Relaxed structures: Fe5Si

In Fe5Si, one Si atom in 6 was replaced by Ga or Sn. All runs used one cell of 36 atoms, in which the atoms and the lattice relaxed.

Ga substituting for Si in Fe5Si (Cmmm), 1 in 6, spin-polarized, relaxed in PBEsol:
{"group": "Immm", "cell": {"a": 7.781, "b": 8.394, "c": 11.811}, "sites": [["Fe", "4f", 0.2496, 0, 0.5], ["Fe", "4i", 0, 0, 0.3329], ["Fe", "4j", 0, 0.5, 0.1672], ["Fe", "8l", 0, 0.1668, 0.1661], ["Fe", "8l", 0, 0.33, 0.331], ["Fe", "8m", 0.25, 0.5, 0.3355], ["Fe", "8n", 0.2452, 0.1713, 0], ["Fe", "16o", 0.2498, 0.3343, 0.1662], ["Ga", "2b", 0, 0.5, 0.5], ["Si", "2a", 0, 0, 0], ["Si", "4g", 0, 0.3358, 0], ["Si", "4h", 0, 0.1658, 0.5]]}

Sn substituting for Si in Fe5Si (Cmmm), 1 in 6, spin-polarized, relaxed in PBEsol:
{"group": "Immm", "cell": {"a": 7.82, "b": 8.455, "c": 11.876}, "sites": [["Fe", "4f", 0.2494, 0, 0.5], ["Fe", "4i", 0, 0, 0.332], ["Fe", "4j", 0, 0.5, 0.1669], ["Fe", "8l", 0, 0.1665, 0.1649], ["Fe", "8l", 0, 0.3251, 0.3273], ["Fe", "8m", 0.2484, 0, 0.1655], ["Fe", "8n", 0.2401, 0.1761, 0], ["Fe", "16o", 0.2494, 0.3353, 0.1665], ["Si", "2a", 0, 0, 0], ["Si", "4g", 0, 0.3389, 0], ["Si", "4h", 0, 0.1612, 0.5], ["Sn", "2b", 0, 0.5, 0.5]]}
